Monoclinic K4Au4SnPb from first principles

K4Au4SnPb was derived from K2Au2Pb (C2/c) by replacing 50% of the Pb by Sn in an ordered pattern.

Method
The geometry is from r2SCAN (VASP, 450 eV cutoff) under symmetry constraints. Single-point runs followed with the hybrid HSE06 (VASP). Values from PBEsol (VASP) and the machine-learned potential PET-OMat-S follow a separate relaxation.

Computing times, on virtual CPUs of a shared Intel Xeon server
Method | k-points | One run
r2SCAN (VASP) | 6×6×4 | not given
r2SCAN (GPAW) | 6×6×4 | 7.7 min on 8 CPUs
PBEsol (VASP) | 6×6×4 | not given
MS2 (VASP) | 6×6×4 | not given
HSE06 (VASP) | 6×6×4 | not given
PET-OMat-S | n/a | under 1 s on 1 CPU
One run is the wall time to compute the 10-atom cell from scratch, at fixed geometry with those k-points, plus any analysis of its bands, orbitals and charges, which differs between methods. HSE06 (VASP) takes its exact exchange from every second k-point along each axis.

HSE06 tends to make a metal's bands too wide and its moments too large, so a GGA is often nearer to measurement. The density of states is a broadened average over interpolated bands, and can be 20% or more from the value at the Fermi level itself.

Properties
Property | r2SCAN | HSE06 | PBEsol | PET-OMat-S
Formation energy (eV/atom) | −0.360 | n/a | −0.260 | −0.337
Volume per atom (Å³) | 30.24 | n/a | 29.55 | 31.85
Bulk modulus (GPa) | n/a | n/a | n/a | 25
Density of states within 0.4 eV of E_F (states/eV per atom) | 0.31 | 0.24 | 0.33 | n/a

It has no band gap in r2SCAN. It has none in HSE06 either.

Stability
At 0 K, PET-OMat-S finds no imaginary vibration in a supercell of 80 atoms.

Structure
The crystal is monoclinic (C2). Its primitive cell in extended XYZ format, in Å:
10
Lattice="5.6023 -3.3639 0.0145 5.6023 3.3639 0.0145 -1.5542 0 8.02" pbc="T T T"
K 1.414 0.85 1.089
K 8.203 -0.863 6.947
K 9.013 0.85 2.95
K 0.67 -0.863 5.112
Au 6.436 -0.983 3.928
Au 3.268 1.011 3.982
Au 3.991 -0.983 0.111
Au 7.159 1.011 0.057
Sn 5.214 0.612 2.019
Pb 4.437 -0.642 6.03